Computed properties of Mg2SiGeSb4 (I-4)

Mg2SiGeSb4 was modelled from MgGeSb2 (I-42d) by replacing 50% of the Ge by Si in an ordered pattern.

Method
We optimised the atoms and lattice with plane-wave HSE06 in our DFT code, keeping the symmetry. For comparison we relaxed it with r2SCAN (our DFT code) and the machine-learned potential SevenNet-l3i5.

Computing times, on virtual CPUs of a shared AMD EPYC server
Method | k-points | One run
HSE06 (our DFT code) | 5×5×5 | 65 s on 4 CPUs
r2SCAN (our DFT code) | 5×5×5 | 72 s on 1 CPU
r2SCAN+rVV10 (our DFT code) | 5×5×5 | 38 s on 1 CPU
TM (VASP) | 5×5×5 | not given
DD-RSH-CAM (our DFT code) | 3×3×3 | 77 s on 1 CPU
SevenNet-l3i5 | n/a | under 1 s on 1 CPU
One run is the wall time to compute the 8-atom cell from scratch, at fixed geometry with those k-points, plus any analysis of its bands, orbitals and charges, which differs between methods. One run of DD-RSH-CAM (our DFT code) leaves out the run for its permittivity.

Spin-orbit coupling is left out of the properties listed below, though the crystal holds Sb.

Structure
The crystal is tetragonal (I-4). Its primitive cell in POSCAR format:
Mg2SiGeSb4
1.0
-3.2005 3.2005 5.9931
3.2005 -3.2005 5.9931
3.2005 3.2005 -5.9931
Mg Si Ge Sb
2 1 1 4
Direct
0.75 0.25 0.5
0 0 0
0.25 0.75 0.5
0.5 0.5 0
0.5957 0.6275 0.4778
0.3725 0.8504 0.9682
0.1496 0.1179 0.5222
0.8821 0.4043 0.0318

Mg has 4 Sb at 2.82 Å; Si has 4 Sb at 2.58 Å; Ge has 4 Sb at 2.65 Å.

Properties
Property | Method and value
Band gap (eV) | HSE06 gives 1.09, r2SCAN gives 0.77
Formation energy (eV/atom) | HSE06 gives −0.127, r2SCAN gives −0.128, SevenNet-l3i5 gives −0.048
Volume per atom (Å³) | HSE06 gives 30.69, r2SCAN gives 30.82, SevenNet-l3i5 gives 32.14
Bulk modulus (GPa) | SevenNet-l3i5 gives 40
Harmonic-mean electron mass (m_e) | r2SCAN gives 0.377
Harmonic-mean hole mass (m_e) | r2SCAN gives 0.17

In HSE06 the gap is indirect. PBEsol in our DFT code disagrees on the band gap, giving 0.49 eV.

Stability
At 0 K, HSE06 finds no imaginary vibration at the zone centre.